Relaxed structures: In2AlNP2

In In2AlNP2, one N atom in 4 (next to 4 In) was replaced by C or S. All runs used one cell of 24 atoms, in which the atoms and the lattice relaxed.

In2AlNP2 (P1), relaxed in r2SCAN (VASP):
24
Lattice="0.0009 7.6993 0 2.2457 3.8499 -6.3372 -7.7383 -1.9257 -6.2945" pbc="T T T"
In -5.415 1.923 -12.395
In -5.414 5.773 -12.395
N -5.057 3.848 -11.222
N -5.057 7.698 -11.222
In -2.997 3.849 -10.356
In -2.997 7.699 -10.356
N -2.428 5.774 -9.225
N -2.428 9.624 -9.225
Al -0.632 5.774 -8.557
Al -0.632 9.624 -8.557
P -6.179 1.92 -8.126
P -6.179 5.77 -8.126
In -3.784 1.929 -7.517
In -3.783 5.779 -7.517
P -0.093 3.849 -7.203
P -0.092 7.699 -7.203
P -3.64 3.853 -5.973
P -3.64 7.703 -5.973
Al -1.459 3.85 -5.295
Al -1.459 7.7 -5.295
P -1.25 1.925 -3.989
P -1.249 5.775 -3.989
In 1.165 5.771 -3.337
In 1.166 9.62 -3.337

In2AlNP2 (P1), relaxed in PBEsol (GPAW):
24
Lattice="-0.0001 7.6678 0.0002 2.241 3.8337 -6.3218 -7.707 -1.917 -6.2736" pbc="T T T"
In -5.384 1.917 -12.35
In -5.384 5.751 -12.35
N -5.037 3.834 -11.188
N -5.037 7.668 -11.188
In -2.989 3.834 -10.326
In -2.989 7.667 -10.326
N -2.433 5.75 -9.213
N -2.433 9.584 -9.213
Al -0.628 5.75 -8.536
Al -0.628 9.584 -8.536
P -6.154 1.918 -8.094
P -6.154 5.752 -8.093
In -3.763 1.917 -7.499
In -3.763 5.751 -7.499
P -0.072 3.833 -7.187
P -0.072 7.667 -7.187
P -3.633 3.834 -5.955
P -3.633 7.668 -5.954
Al -1.444 3.833 -5.285
Al -1.444 7.667 -5.285
P -1.238 1.916 -3.973
P -1.238 5.75 -3.973
In 1.167 5.752 -3.327
In 1.167 9.586 -3.327

C substituting for N (next to 4 In) in In2AlNP2 (P1), 1 in 4, relaxed in r2SCAN (VASP):
24
Lattice="-0.0013 7.6155 -0.0003 2.2906 3.8077 -6.4154 -7.7147 -1.9023 -6.3078" pbc="T T T"
In -5.35 1.938 -12.453
In -5.343 5.682 -12.451
C -5.003 3.81 -11.286
N -5 7.618 -11.296
In -2.941 7.617 -10.451
In -2.96 3.807 -10.448
In -6.496 7.618 -9.71
N -2.356 5.731 -9.296
N -2.377 9.5 -9.298
Al -0.571 5.719 -8.625
Al -0.596 9.512 -8.63
P -6.172 1.922 -8.133
P -6.169 5.7 -8.132
In -3.748 1.895 -7.614
In -3.739 5.72 -7.615
P -0.053 3.799 -7.274
P -0.026 7.626 -7.27
P -3.623 3.807 -6.019
P -3.603 7.616 -6.004
Al -1.414 3.812 -5.356
Al -1.398 7.61 -5.365
P -1.228 1.903 -4.013
P -1.261 5.713 -3.996
In 1.198 5.713 -3.431

C substituting for N (next to 4 In) in In2AlNP2 (P1), 1 in 4, relaxed in PBEsol (GPAW):
24
Lattice="-0.0022 7.5756 -0.0009 2.2842 3.788 -6.4057 -7.6814 -1.891 -6.2931" pbc="T T T"
In -5.32 1.926 -12.417
In -5.312 5.658 -12.414
C -4.977 3.792 -11.266
N -4.981 7.58 -11.273
In -2.951 3.788 -10.422
In -2.936 7.577 -10.429
In -6.462 7.581 -9.683
N -2.362 5.7 -9.292
N -2.385 9.452 -9.295
Al -0.567 5.689 -8.616
Al -0.596 9.464 -8.62
P -6.15 1.919 -8.105
P -6.147 5.668 -8.105
In -3.729 1.884 -7.603
In -3.72 5.692 -7.605
P -0.028 3.779 -7.268
P 0 7.587 -7.267
P -3.617 3.788 -6.006
P -3.597 7.576 -5.988
Al -1.397 3.793 -5.355
Al -1.378 7.57 -5.368
P -1.216 1.892 -4.002
P -1.249 5.684 -3.984
In 1.199 5.683 -3.426

S substituting for N (next to 4 In) in In2AlNP2 (P1), 1 in 4, relaxed in r2SCAN (VASP):
24
Lattice="-0.0028 7.8895 0.0024 2.2461 3.942 -6.3778 -7.8821 -1.9715 -6.3852" pbc="T T T"
In -5.621 6.172 -12.663
In -5.647 9.608 -12.654
S -5.147 3.949 -11.356
N -5.204 7.886 -11.332
In -3.103 7.888 -10.394
In -2.711 3.951 -10.291
N -2.441 5.921 -9.255
N -2.485 9.861 -9.267
Al -0.647 5.93 -8.616
Al -0.705 9.84 -8.621
P -6.305 1.944 -8.25
P -6.299 5.946 -8.229
In -3.886 1.999 -7.591
In -3.864 5.889 -7.587
P -0.173 3.922 -7.297
P -0.142 7.9 -7.291
P -3.698 7.891 -6.104
P -3.75 3.94 -6.036
Al -1.545 3.922 -5.361
Al -1.517 7.903 -5.371
P -1.286 1.966 -4.052
P -1.358 5.914 -4.074
In 1.14 9.854 -3.365
In 0.951 5.924 -3.152

S substituting for N (next to 4 In) in In2AlNP2 (P1), 1 in 4, relaxed in PBEsol (GPAW):
24
Lattice="-0.0025 7.8627 0.0025 2.243 3.9286 -6.358 -7.8411 -1.9652 -6.3551" pbc="T T T"
In -5.575 6.151 -12.601
In -5.605 9.575 -12.594
S -5.119 3.935 -11.305
N -5.166 7.859 -11.278
In -3.084 7.861 -10.355
In -2.697 3.937 -10.255
N -2.44 5.909 -9.237
N -2.484 9.818 -9.249
Al -0.636 5.912 -8.589
Al -0.693 9.804 -8.595
P -6.268 1.935 -8.206
P -6.261 5.93 -8.182
In -3.857 1.995 -7.565
In -3.833 5.865 -7.561
P -0.153 3.908 -7.28
P -0.116 7.874 -7.266
P -3.688 7.864 -6.085
P -3.736 3.926 -6.01
Al -1.501 7.877 -5.354
Al -1.523 3.907 -5.346
P -1.348 5.894 -4.059
P -1.271 1.959 -4.033
In 1.142 9.82 -3.35
In 0.951 5.906 -3.133
